Relaxed structures: GaIn3As4

In GaIn3As4, every In atom was replaced by B or Sb. Each began in the structure of GaIn3As4, and the atoms and the lattice relaxed within its symmetry.

GaSb3As4 (R3m), held on the lattice of GaIn3As4, relaxed in PBE:
{"group": "R3m", "cell": {"a": 4.301, "c": 42.173}, "sites": [["As", "3a", 0, 0, 0.0683], ["As", "3a", 0, 0, 0.3073], ["As", "3a", 0, 0, 0.5459], ["As", "3a", 0, 0, 0.8377], ["Ga", "3a", 0, 0, 0.4795], ["Sb", "3a", 0, 0, 0.0034], ["Sb", "3a", 0, 0, 0.242], ["Sb", "3a", 0, 0, 0.766]]}
